Relaxed structures: Zr2TiN3

In Zr2TiN3, one Zr atom in 8 (site 3 of 3) was replaced by Hf or Pb. All runs used one cell of 24 atoms, in which the atoms and the lattice relaxed.

Zr2TiN3 (P2/m), relaxed in PBE (VASP):
{"group": "P2/m", "cell": {"a": 5.509, "b": 3.183, "c": 7.787, "beta": 90.05}, "sites": [["N", "1f", 0, 0.5, 0.5], ["N", "1g", 0.5, 0, 0.5], ["N", "2m", 0.173, 0, 0.8241], ["N", "2n", 0.3398, 0.5, 0.1713], ["Ti", "2n", 0.3365, 0.5, 0.6671], ["Zr", "1b", 0, 0.5, 0], ["Zr", "1d", 0.5, 0, 0], ["Zr", "2m", 0.1706, 0, 0.3387]]}

Hf substituting for Zr (site 3 of 3) in Zr2TiN3 (P2/m), 1 in 8, relaxed in PBE (VASP):
{"group": "C2/m", "cell": {"a": 11.013, "b": 6.365, "c": 9.526, "beta": 125.3}, "sites": [["Hf", "2b", 0, 0.5, 0], ["N", "4h", 0, 0.2503, 0.5], ["N", "4i", 0.0828, 0.5, 0.8316], ["N", "4i", 0.084, 0, 0.8287], ["N", "4i", 0.25, 0.5, 0.5002], ["N", "8j", 0.1715, 0.2539, 0.1729], ["Ti", "4i", 0.1641, 0, 0.6662], ["Ti", "4i", 0.1645, 0.5, 0.6667], ["Zr", "2a", 0, 0, 0], ["Zr", "4e", 0.25, 0.25, 0], ["Zr", "8j", 0.0841, 0.2499, 0.339]]}

Pb substituting for Zr (site 3 of 3) in Zr2TiN3 (P2/m), 1 in 8, relaxed in PBE (VASP):
{"group": "C2/m", "cell": {"a": 11.168, "b": 6.431, "c": 9.633, "beta": 125.34}, "sites": [["N", "4h", 0, 0.2478, 0.5], ["N", "4i", 0.0843, 0, 0.8301], ["N", "4i", 0.0905, 0.5, 0.8169], ["N", "4i", 0.25, 0.5, 0.4976], ["N", "8j", 0.1874, 0.2309, 0.189], ["Pb", "2b", 0, 0.5, 0], ["Ti", "4i", 0.1564, 0, 0.66], ["Ti", "4i", 0.1588, 0.5, 0.6557], ["Zr", "2a", 0, 0, 0], ["Zr", "4e", 0.25, 0.25, 0], ["Zr", "8j", 0.084, 0.2471, 0.3395]]}
